Relaxed structures: Y2Si2O7

Biaxial strain was applied to Y2Si2O7 in the (001) plane. Positive strain is tensile. The atoms and the rest of the lattice relaxed, so that the only stress is the imposed one.

Y2Si2O7 (C2/m), -2% biaxial strain in the (001) plane, relaxed in r2SCAN:
{"group": "C2/m", "cell": {"a": 6.746, "b": 8.811, "c": 4.832, "beta": 101.26}, "sites": [["O", "2c", 0, 0, 0.5], ["O", "4i", 0.1187, 0.5, 0.2853], ["O", "8j", 0.2389, 0.1509, 0.2277], ["Si", "4i", 0.2222, 0, 0.417], ["Y", "4g", 0, 0.3047, 0]]}

Y2Si2O7 (C2/m), -2% biaxial strain in the (001) plane, relaxed in PBEsol:
{"group": "C2/m", "cell": {"a": 6.718, "b": 8.786, "c": 4.836, "beta": 101.25}, "sites": [["O", "2c", 0, 0, 0.5], ["O", "4i", 0.1158, 0.5, 0.2842], ["O", "8j", 0.2394, 0.1522, 0.2262], ["Si", "4i", 0.2239, 0, 0.4164], ["Y", "4g", 0, 0.3047, 0]]}

Y2Si2O7 (C2/m), -1% biaxial strain in the (001) plane, relaxed in r2SCAN:
{"group": "C2/m", "cell": {"a": 6.815, "b": 8.901, "c": 4.782, "beta": 101.53}, "sites": [["O", "2c", 0, 0, 0.5], ["O", "4i", 0.1195, 0.5, 0.2855], ["O", "8j", 0.2373, 0.1499, 0.225], ["Si", "4i", 0.22, 0, 0.4149], ["Y", "4g", 0, 0.3056, 0]]}

Y2Si2O7 (C2/m), -1% biaxial strain in the (001) plane, relaxed in PBEsol:
{"group": "C2/m", "cell": {"a": 6.786, "b": 8.875, "c": 4.786, "beta": 101.53}, "sites": [["O", "2c", 0, 0, 0.5], ["O", "4i", 0.1166, 0.5, 0.2844], ["O", "8j", 0.2379, 0.1511, 0.2235], ["Si", "4i", 0.2217, 0, 0.4143], ["Y", "4g", 0, 0.3056, 0]]}

Y2Si2O7 (C2/m), +1% biaxial strain in the (001) plane, relaxed in r2SCAN:
{"group": "C2/m", "cell": {"a": 6.953, "b": 9.081, "c": 4.684, "beta": 102.07}, "sites": [["O", "2c", 0, 0, 0.5], ["O", "4i", 0.121, 0.5, 0.2859], ["O", "8j", 0.2339, 0.148, 0.2198], ["Si", "4i", 0.2157, 0, 0.4105], ["Y", "4g", 0, 0.3074, 0]]}

Y2Si2O7 (C2/m), +1% biaxial strain in the (001) plane, relaxed in PBEsol:
{"group": "C2/m", "cell": {"a": 6.923, "b": 9.055, "c": 4.685, "beta": 102.08}, "sites": [["O", "2c", 0, 0, 0.5], ["O", "4i", 0.1182, 0.5, 0.2847], ["O", "8j", 0.2347, 0.1493, 0.2182], ["Si", "4i", 0.2172, 0, 0.4099], ["Y", "4g", 0, 0.3074, 0]]}

Y2Si2O7 (C2/m), +2% biaxial strain in the (001) plane, relaxed in r2SCAN:
{"group": "C2/m", "cell": {"a": 7.022, "b": 9.171, "c": 4.635, "beta": 102.36}, "sites": [["O", "2c", 0, 0, 0.5], ["O", "4i", 0.1217, 0.5, 0.2861], ["O", "8j", 0.2321, 0.1472, 0.2172], ["Si", "4i", 0.2135, 0, 0.4083], ["Y", "4g", 0, 0.3083, 0]]}

Y2Si2O7 (C2/m), +2% biaxial strain in the (001) plane, relaxed in PBEsol:
{"group": "C2/m", "cell": {"a": 6.992, "b": 9.144, "c": 4.635, "beta": 102.36}, "sites": [["O", "2c", 0, 0, 0.5], ["O", "4i", 0.119, 0.5, 0.2849], ["O", "8j", 0.233, 0.1484, 0.2156], ["Si", "4i", 0.215, 0, 0.4076], ["Y", "4g", 0, 0.3083, 0]]}

Y2Si2O7 (C2/m), +2% biaxial strain in the (001) plane, other dimensions held, relaxed in r2SCAN:
{"group": "C2/m", "cell": {"a": 7.022, "b": 9.171, "c": 4.737, "beta": 102.03}, "sites": [["O", "2c", 0, 0, 0.5], ["O", "4i", 0.1229, 0.5, 0.2886], ["O", "8j", 0.2321, 0.1469, 0.2186], ["Si", "4i", 0.2141, 0, 0.4095], ["Y", "4g", 0, 0.3088, 0]]}

Y2Si2O7 (C2/m), +2% biaxial strain in the (001) plane, other dimensions held, relaxed in PBEsol:
{"group": "C2/m", "cell": {"a": 6.992, "b": 9.144, "c": 4.739, "beta": 102.03}, "sites": [["O", "2c", 0, 0, 0.5], ["O", "4i", 0.1203, 0.5, 0.2874], ["O", "8j", 0.2329, 0.1481, 0.2168], ["Si", "4i", 0.2156, 0, 0.4088], ["Y", "4g", 0, 0.3089, 0]]}
